Relaxed structures: AlNbRu6

Biaxial strain was applied to AlNbRu6 in the (001) plane. Positive strain is tensile. The atoms and the rest of the lattice relaxed, so that the only stress is the imposed one.

AlNbRu6 (P4/mmm), relaxed in r2SCAN (VASP):
{"group": "P4/mmm", "cell": {"a": 3.859, "c": 7.599}, "sites": [["Al", "1b", 0, 0, 0.5], ["Nb", "1a", 0, 0, 0], ["Ru", "1c", 0.5, 0.5, 0], ["Ru", "1d", 0.5, 0.5, 0.5], ["Ru", "4i", 0, 0.5, 0.2562]]}

AlNbRu6 (P4/mmm), relaxed in PBEsol (Quantum ESPRESSO):
{"group": "P4/mmm", "cell": {"a": 3.832, "c": 7.581}, "sites": [["Al", "1b", 0, 0, 0.5], ["Nb", "1a", 0, 0, 0], ["Ru", "1c", 0.5, 0.5, 0], ["Ru", "1d", 0.5, 0.5, 0.5], ["Ru", "4i", 0, 0.5, 0.2549]]}

AlNbRu6 (P4/mmm), +1.2% biaxial strain in the (001) plane, relaxed in r2SCAN (VASP):
{"group": "P4/mmm", "cell": {"a": 3.906, "c": 7.474}, "sites": [["Al", "1b", 0, 0, 0.5], ["Nb", "1a", 0, 0, 0], ["Ru", "1c", 0.5, 0.5, 0], ["Ru", "1d", 0.5, 0.5, 0.5], ["Ru", "4i", 0, 0.5, 0.2577]]}

AlNbRu6 (P4/mmm), +1.2% biaxial strain in the (001) plane, relaxed in PBEsol (Quantum ESPRESSO):
{"group": "P4/mmm", "cell": {"a": 3.878, "c": 7.464}, "sites": [["Al", "1b", 0, 0, 0.5], ["Nb", "1a", 0, 0, 0], ["Ru", "1c", 0.5, 0.5, 0], ["Ru", "1d", 0.5, 0.5, 0.5], ["Ru", "4i", 0, 0.5, 0.2561]]}

AlNbRu6 (P4/mmm), +2.4% biaxial strain in the (001) plane, relaxed in r2SCAN (VASP):
{"group": "P4/mmm", "cell": {"a": 3.953, "c": 7.342}, "sites": [["Al", "1b", 0, 0, 0.5], ["Nb", "1a", 0, 0, 0], ["Ru", "1c", 0.5, 0.5, 0], ["Ru", "1d", 0.5, 0.5, 0.5], ["Ru", "4i", 0, 0.5, 0.2595]]}

AlNbRu6 (P4/mmm), +2.4% biaxial strain in the (001) plane, relaxed in PBEsol (Quantum ESPRESSO):
{"group": "P4/mmm", "cell": {"a": 3.923, "c": 7.341}, "sites": [["Al", "1b", 0, 0, 0.5], ["Nb", "1a", 0, 0, 0], ["Ru", "1c", 0.5, 0.5, 0], ["Ru", "1d", 0.5, 0.5, 0.5], ["Ru", "4i", 0, 0.5, 0.2576]]}

AlNbRu6 (P4/mmm), +3.6% biaxial strain in the (001) plane, relaxed in r2SCAN (VASP):
{"group": "P4/mmm", "cell": {"a": 3.999, "c": 7.191}, "sites": [["Al", "1b", 0, 0, 0.5], ["Nb", "1a", 0, 0, 0], ["Ru", "1c", 0.5, 0.5, 0], ["Ru", "1d", 0.5, 0.5, 0.5], ["Ru", "4i", 0, 0.5, 0.2616]]}

AlNbRu6 (P4/mmm), +3.6% biaxial strain in the (001) plane, relaxed in PBEsol (Quantum ESPRESSO):
{"group": "P4/mmm", "cell": {"a": 3.969, "c": 7.203}, "sites": [["Al", "1b", 0, 0, 0.5], ["Nb", "1a", 0, 0, 0], ["Ru", "1c", 0.5, 0.5, 0], ["Ru", "1d", 0.5, 0.5, 0.5], ["Ru", "4i", 0, 0.5, 0.2594]]}

AlNbRu6 (P4/mmm), +3.6% biaxial strain in the (001) plane, other dimensions held, relaxed in r2SCAN (VASP):
{"group": "P4/mmm", "cell": {"a": 3.999, "c": 7.597}, "sites": [["Al", "1b", 0, 0, 0.5], ["Nb", "1a", 0, 0, 0], ["Ru", "1c", 0.5, 0.5, 0], ["Ru", "1d", 0.5, 0.5, 0.5], ["Ru", "4i", 0, 0.5, 0.2571]]}

AlNbRu6 (P4/mmm), +3.6% biaxial strain in the (001) plane, other dimensions held, relaxed in PBEsol (Quantum ESPRESSO):
{"group": "P4/mmm", "cell": {"a": 3.969, "c": 7.581}, "sites": [["Al", "1b", 0, 0, 0.5], ["Nb", "1a", 0, 0, 0], ["Ru", "1c", 0.5, 0.5, 0], ["Ru", "1d", 0.5, 0.5, 0.5], ["Ru", "4i", 0, 0.5, 0.2552]]}
